Relaxed structures: Co3PdNi

Films of Co3PdNi with (11-20) faces were cut to different thicknesses. Each has the bulk's composition, and bare surfaces. The in-plane lattice was held at the bulk's, and all atoms relaxed.

The (11-20) surface of Co3PdNi (R3m), 5.1 Å film, spin-polarized, relaxed in PBEsol:
20
Lattice="10.3099 0 0 -0.6267 4.358 0 0 0 16.8129" pbc="T T F"
Pd 8.236 0.454 6.308
Co -0.219 2.256 6.73
Ni 5.621 2.973 6.687
Co 3.911 1.283 6.753
Co 1.525 3.939 6.75
Co 0.066 0.073 7.718
Ni 6.003 0.801 7.687
Co 1.819 1.757 7.745
Pd 7.852 2.616 7.699
Co 3.605 3.46 7.751
Pd 8.166 0.437 9.114
Co 3.919 1.281 9.062
Co -0.247 2.252 9.095
Ni 5.69 2.98 9.126
Co 1.505 3.936 9.068
Co 0.094 0.077 10.083
Ni 5.934 0.794 10.126
Co 1.839 1.76 10.063
Co 3.597 3.462 10.059
Pd 7.922 2.633 10.505

The (11-20) surface of Co3PdNi (R3m), 6.4 Å film, spin-polarized, relaxed in PBEsol:
25
Lattice="10.3099 0 0 -0.6267 4.358 0 0 0 18.0839" pbc="T T F"
Pd 8.236 0.443 6.292
Co 3.892 1.297 6.747
Co -0.185 2.208 6.705
Ni 5.596 3.011 6.679
Co 1.525 3.934 6.737
Pd 7.863 2.615 7.63
Ni 5.987 0.829 7.727
Co 0.092 0.04 7.755
Co 1.833 1.759 7.802
Co 3.585 3.479 7.797
Pd 8.178 0.433 9.042
Co 3.957 1.274 9.042
Co -0.236 2.241 9.042
Ni 5.656 3.001 9.042
Co 1.489 3.937 9.042
Co 0.092 0.04 10.329
Co 1.833 1.759 10.282
Co 3.585 3.479 10.287
Ni 5.987 0.829 10.357
Pd 7.863 2.615 10.454
Co 3.892 1.297 11.337
Co 1.525 3.934 11.347
Co -0.185 2.208 11.379
Ni 5.596 3.011 11.405
Pd 8.236 0.443 11.792

The (11-20) surface of Co3PdNi (R3m), 7.6 Å film, spin-polarized, relaxed in PBEsol:
30
Lattice="10.3099 0 0 -0.6267 4.358 0 0 0 19.3549" pbc="T T F"
Pd 8.227 0.448 6.247
Co -0.186 2.2 6.73
Ni 5.595 3.013 6.688
Co 3.893 1.303 6.783
Co 1.536 3.923 6.77
Pd 7.864 2.619 7.604
Co 0.097 0.027 7.736
Ni 5.976 0.834 7.762
Co 1.834 1.755 7.819
Co 3.589 3.488 7.806
Pd 8.188 0.436 8.981
Co 3.925 1.279 9.082
Co -0.222 2.237 9.075
Ni 5.656 3.006 9.065
Co 1.5 3.938 9.082
Co 0.091 0.058 10.28
Ni 5.969 0.827 10.29
Co 1.813 1.759 10.273
Co 3.612 3.458 10.273
Pd 7.875 2.615 10.374
Co 3.903 1.309 11.549
Co 1.521 3.933 11.535
Co -0.217 2.206 11.619
Ni 5.663 3.013 11.593
Pd 8.177 0.44 11.751
Co 0.128 0.021 12.625
Co 1.849 1.744 12.585
Co 3.58 3.482 12.572
Ni 5.908 0.834 12.667
Pd 7.914 2.627 13.108

The (11-20) surface of Co3PdNi (R3m), 8.9 Å film, spin-polarized, relaxed in PBEsol:
35
Lattice="10.3099 0 0 -0.6267 4.358 0 0 0 20.6259" pbc="T T F"
Pd 8.238 0.443 6.236
Co -0.171 2.196 6.732
Ni 5.582 3.024 6.699
Co 3.89 1.306 6.791
Co 1.541 3.924 6.785
Pd 7.861 2.614 7.568
Co 0.101 0.021 7.755
Ni 5.97 0.843 7.762
Co 1.841 1.755 7.84
Co 3.589 3.488 7.84
Pd 8.185 0.432 8.958
Co 3.927 1.286 9.085
Co -0.214 2.223 9.061
Ni 5.643 3.013 9.088
Co 1.498 3.937 9.093
Co 0.101 0.053 10.313
Ni 5.963 0.827 10.313
Co 1.822 1.761 10.313
Pd 7.877 2.612 10.313
Co 3.589 3.464 10.313
Co 3.927 1.286 11.54
Ni 5.643 3.013 11.538
Co 1.498 3.937 11.532
Co -0.214 2.223 11.565
Pd 8.185 0.432 11.668
Co 1.841 1.755 12.786
Co 3.589 3.488 12.786
Co 0.101 0.021 12.87
Ni 5.97 0.843 12.863
Pd 7.861 2.614 13.058
Co 3.89 1.306 13.835
Co 1.541 3.924 13.841
Co -0.171 2.196 13.894
Ni 5.582 3.024 13.927
Pd 8.238 0.443 14.39
